Relaxed structures: Y2GaSi2

Films of Y2GaSi2 with (100) faces were cut to different thicknesses. Each has the bulk's composition, and bare surfaces. Indices refer to the conventional cell of the ordered crystal (Immm). The in-plane lattice was held at the bulk's, and all atoms relaxed.

Y2GaSi2 (Immm), relaxed in PBEsol:
{"group": "Immm", "cell": {"a": 3.991, "b": 5.803, "c": 8.561}, "sites": [["Ga", "2b", 0, 0.5, 0.5], ["Si", "4g", 0, 0.294, 0], ["Y", "4i", 0, 0, 0.2851]]}

Y2GaSi2 (Immm), relaxed in r2SCAN+D3(BJ):
{"group": "Immm", "cell": {"a": 4.014, "b": 5.825, "c": 8.594}, "sites": [["Ga", "2b", 0, 0.5, 0.5], ["Si", "4g", 0, 0.2954, 0], ["Y", "4i", 0, 0, 0.2846]]}

The (100) surface of Y2GaSi2 (Immm), 4.0 Å film, relaxed in r2SCAN:
10
Lattice="5.8704 0 0 0 8.6257 0 0 0 14.9957" pbc="T T F"
Ga 0 0 6.088
Y 2.935 2.022 6.385
Y 2.935 6.604 6.385
Si 1.234 4.313 6.908
Si 4.637 4.313 6.908
Si 1.702 0 8.088
Si 4.169 0 8.088
Y 0 2.291 8.611
Y 0 6.335 8.611
Ga 2.935 4.313 8.907

The (100) surface of Y2GaSi2 (Immm), 4.0 Å film, relaxed in PBEsol:
10
Lattice="5.8025 0 0 0 8.5614 0 0 0 14.9957" pbc="T T F"
Ga 0 0 6.133
Y 2.901 1.955 6.408
Y 2.901 6.606 6.408
Si 1.237 4.281 6.855
Si 4.566 4.281 6.855
Si 1.665 0 8.141
Si 4.138 0 8.141
Y 0 2.326 8.588
Y 0 6.236 8.588
Ga 2.901 4.281 8.862

The (100) surface of Y2GaSi2 (Immm), 4.0 Å film, relaxed in r2SCAN+D3(BJ):
10
Lattice="5.8249 0 0 0 8.5958 0 0 0 14.9957" pbc="T T F"
Ga 0 0 6.098
Y 2.912 2.001 6.373
Y 2.912 6.595 6.373
Si 1.228 4.298 6.897
Si 4.597 4.298 6.897
Si 1.684 0 8.099
Si 4.14 0 8.099
Y 0 2.297 8.623
Y 0 6.299 8.623
Ga 2.912 4.298 8.898

The (100) surface of Y2GaSi2 (Immm), 6.0 Å film, relaxed in r2SCAN:
15
Lattice="5.8704 0 0 0 8.6257 0 0 0 16.9914" pbc="T T F"
Ga 0 0 6.466
Y 2.935 1.911 6.509
Si 1.208 4.313 6.502
Si 4.662 4.313 6.502
Y 2.935 6.715 6.509
Si 1.71 0 8.496
Si 4.16 0 8.496
Y 0 2.464 8.496
Ga 2.935 4.313 8.496
Y 0 6.161 8.496
Ga 0 0 10.526
Y 2.935 1.911 10.483
Si 1.208 4.313 10.489
Si 4.662 4.313 10.489
Y 2.935 6.715 10.483

The (100) surface of Y2GaSi2 (Immm), 6.0 Å film, relaxed in PBEsol:
15
Lattice="5.8025 0 0 0 8.5614 0 0 0 16.9914" pbc="T T F"
Ga 0 0 6.454
Y 2.901 1.868 6.531
Si 1.22 4.281 6.535
Si 4.583 4.281 6.535
Y 2.901 6.693 6.531
Si 1.678 0 8.496
Si 4.124 0 8.496
Y 0 2.448 8.496
Ga 2.901 4.281 8.496
Y 0 6.113 8.496
Ga 0 0 10.538
Y 2.901 1.868 10.461
Si 1.22 4.281 10.457
Si 4.583 4.281 10.457
Y 2.901 6.693 10.461

The (100) surface of Y2GaSi2 (Immm), 6.0 Å film, relaxed in r2SCAN+D3(BJ):
15
Lattice="5.8249 0 0 0 8.5958 0 0 0 16.9914" pbc="T T F"
Ga 0 0 6.457
Y 2.912 1.892 6.498
Si 1.205 4.298 6.501
Si 4.619 4.298 6.501
Y 2.912 6.704 6.498
Si 1.688 0 8.496
Si 4.137 0 8.496
Y 0 2.463 8.496
Ga 2.912 4.298 8.496
Y 0 6.133 8.496
Ga 0 0 10.534
Y 2.912 1.892 10.493
Si 1.205 4.298 10.491
Si 4.619 4.298 10.491
Y 2.912 6.704 10.493

The (100) surface of Y2GaSi2 (Immm), 8.0 Å film, relaxed in r2SCAN:
20
Lattice="5.8704 0 0 0 8.6257 0 0 0 18.9871" pbc="T T F"
Ga 0 0 6.353
Y 2.935 2.003 6.446
Y 2.935 6.623 6.446
Si 1.196 4.313 6.471
Si 4.675 4.313 6.471
Si 1.705 0 8.295
Si 4.165 0 8.295
Y 0 2.51 8.515
Ga 2.935 4.313 8.484
Y 0 6.115 8.515
Ga 0 0 10.503
Y 2.935 1.803 10.472
Y 2.935 6.823 10.472
Si 1.23 4.313 10.692
Si 4.641 4.313 10.692
Si 1.74 0 12.516
Si 4.131 0 12.516
Y 0 2.31 12.541
Y 0 6.316 12.541
Ga 2.935 4.313 12.634

The (100) surface of Y2GaSi2 (Immm), 8.0 Å film, relaxed in PBEsol:
20
Lattice="5.8025 0 0 0 8.5614 0 0 0 18.9871" pbc="T T F"
Ga 0 0 6.366
Y 2.901 1.95 6.481
Si 1.204 4.281 6.506
Si 4.598 4.281 6.506
Y 2.901 6.612 6.481
Si 1.674 0 8.335
Si 4.128 0 8.335
Y 0 2.494 8.518
Ga 2.901 4.281 8.5
Y 0 6.067 8.518
Ga 0 0 10.487
Y 2.901 1.786 10.469
Y 2.901 6.775 10.469
Si 1.227 4.281 10.652
Si 4.576 4.281 10.652
Si 1.697 0 12.481
Si 4.105 0 12.481
Y 0 2.331 12.506
Y 0 6.23 12.506
Ga 2.901 4.281 12.621

The (100) surface of Y2GaSi2 (Immm), 8.0 Å film, relaxed in r2SCAN+D3(BJ):
20
Lattice="5.8249 0 0 0 8.5958 0 0 0 18.9871" pbc="T T F"
Ga 0 0 6.364
Y 2.912 1.98 6.442
Y 2.912 6.616 6.442
Si 1.192 4.298 6.474
Si 4.633 4.298 6.474
Si 1.687 0 8.308
Si 4.138 0 8.308
Y 0 2.506 8.516
Ga 2.912 4.298 8.482
Y 0 6.09 8.516
Ga 0 0 10.506
Y 2.912 1.792 10.471
Y 2.912 6.803 10.471
Si 1.225 4.298 10.679
Si 4.6 4.298 10.679
Si 1.72 0 12.513
Si 4.105 0 12.513
Y 0 2.318 12.545
Y 0 6.278 12.545
Ga 2.912 4.298 12.623
